Hexagonal Ta2MoN3 from first principles

Ta2MoN3 was derived from Ta2NbN3 (P-6m2; itself made from TaN by substitution) by replacing Nb by Mo.

How was it computed?
The geometry is from r2SCAN (our DFT code, 500 eV cutoff) under symmetry constraints. Values from PBEsol (our DFT code) follow a separate relaxation.

Computing times, on virtual CPUs of a shared Intel Xeon (Granite Rapids) server
Method | k-points | One run
r2SCAN (our DFT code) | 14×14×4 | 46 s on 1 CPU
r2SCAN (VASP) | 14×14×4 | not given
PBEsol (our DFT code) | 14×14×4 | 34 s on 1 CPU
One run is the wall time to compute the 6-atom cell from scratch, at fixed geometry with those k-points, plus any analysis of its bands, orbitals and charges, which differs between methods.

The plasma energy is the unscreened one, from the bands' slopes on the Fermi surface, which was sampled on a fine grid of its own, and not on the k-mesh. It is not the plasmon's energy, which is shifted by transitions between bands. Among metals that have been measured, Drude fits to optical data mostly come within 10% of such values for simple and noble metals. They are up to about 40% lower for transition metals and their compounds, and lower still for strongly correlated ones. The mean over directions is a root mean square. Spin-orbit coupling can matter with Ta: in tests on metals with 5d elements, it lowered the plasma energy by 5% typically and 17% at most. The product ρλ of resistivity and mean free path follows from the Fermi surface alone, which was sampled on a fine grid of its own, and not on the k-mesh. It assumes one mean free path λ for all electrons, and gives neither ρ nor λ by itself. The smaller it is, the less resistivity a thin film's or wire's surfaces add. As a guide to real films it is rough: among metals that have been measured, fits to resistivity against thickness match it for some, and are larger for most, at times tenfold. The mean over directions is a harmonic one. Spin-orbit coupling can matter with Ta: in tests on W and Pt, it raised ρλ by 10 to 25%.

Where are the atoms?
The crystal is hexagonal, P-6m2 (No. 187), with a = 2.924 Å, c = 8.560 Å. Its sites are N 2i (2/3, 1/3, 0.335), 1e (2/3, 1/3, 0); Mo 1b (0, 0, 1/2); Ta 2g (0, 0, 0.169).

What is known of its stability?
At 0 K, PBEsol finds no imaginary vibration in a supercell of 108 atoms.

What does the calculation predict?
Property | Method and value
Formation energy (eV/atom) | r2SCAN gives −0.987, PBEsol gives −1.020
Volume per atom (Å³) | r2SCAN gives 10.56, PBEsol gives 10.40
Drude plasma energy (mean over directions), in eV | PBEsol gives 4.00
Resistivity times mean free path, ρλ (mean over directions), in 10⁻¹⁶ Ω m² | PBEsol gives 12.1

It has no band gap in r2SCAN, and the states at the Fermi level are mainly Mo d and Ta d.